Computed properties of HfZrMo2O8 (Immm)

This crystal was derived from HfMoO4 (Cmmm) by replacing 50% of the Hf by Zr in an ordered pattern.

r2SCAN: meta-GGA DFT (our DFT code), gave the structure
PBEsol: plane-wave DFT (our DFT code), relaxed for itself

Computing times, on virtual CPUs of a shared AMD EPYC server
Method | k-points | One run
r2SCAN (our DFT code) | 6×6×6 | 1.7 min on 1 CPU
PBEsol (our DFT code) | 6×6×6 | 59 s on 1 CPU
r2SCAN+SOC (VASP) | 6×6×6 | not given
r2SCAN-L (VASP) | 6×6×6 | not given
SCAN (VASP) | 6×6×6 | not given
HSE12s (our DFT code) | 6×6×6 | 3.1 min on 8 CPUs
PBEsol+DMFT (w2dynamics) | 8×8×8 | not given
One run is the wall time to compute the 12-atom cell from scratch, at fixed geometry with those k-points, plus any analysis of its bands, orbitals and charges, which differs between methods. DMFT's k-points and times are for primitive cells, which can have fewer atoms, and one run covers its bands and all the iterations of its loop.

A machine-learned potential finds that this structure, once disturbed, distorts and gains at least 6 meV per atom. r2SCAN often misses the gap of magnetic compounds like this one. Bulk HfZrMo2O8 was computed with parallel spins. At its relaxed geometry under PBEsol, the lower of two antiparallel starts ends within 15 meV per magnetic atom, so the true order is left open. The k-mesh alone can make changes of about 3% in the density of states, so its trend here is hardly resolved.

Formation energy (eV/atom): r2SCAN gives −2.811, PBEsol gives −2.578
Spin moment per atom (μB): r2SCAN gives 0.33, PBEsol gives 0.33
Volume per atom (Å³): r2SCAN gives 12.10, PBEsol gives 11.95
Bulk modulus (GPa): PBEsol gives 229

It has no band gap in r2SCAN, and the states at the Fermi level are mainly Mo d. The hybrid HSE06 in our DFT code has no result, as its electronic state failed the program's own checks. The hybrid HSE06 in the program VASP has no result, as it failed a test of convergence. Dynamical mean-field theory (PBEsol+DMFT in w2dynamics; U = 3.7 eV and J = 0.53 eV on Mo d; a static U of 8 eV on O p) describes the paramagnet at 600 K. Such results depend on U and J, and some true Mott insulators stay metals. The paramagnet is a bad metal, in which d electrons of Mo scatter too strongly to form quasiparticles, so it has no mass enhancement. It has unscreened d moments of up to 1.8 μB.

At 0 K, r2SCAN finds it unstable, with imaginary vibration at the zone centre (down to 452i cm⁻¹), though PBEsol finds no imaginary vibration at the zone centre.

data_HfZrMo2O8
_symmetry_space_group_name_H-M 'Immm'
_symmetry_Int_Tables_number 71
_cell_length_a 6.44
_cell_length_b 6.704
_cell_length_c 6.727
_cell_angle_alpha 90
_cell_angle_beta 90
_cell_angle_gamma 90
loop_
_atom_site_label
_atom_site_fract_x
_atom_site_fract_y
_atom_site_fract_z
O1 0.2522 0.1987 0
O2 0 0.5 0.1875
O3 0 0 0.3132
Mo1 0.2498 0 0.5
Zr1 0 0 0
Hf1 0.5 0 0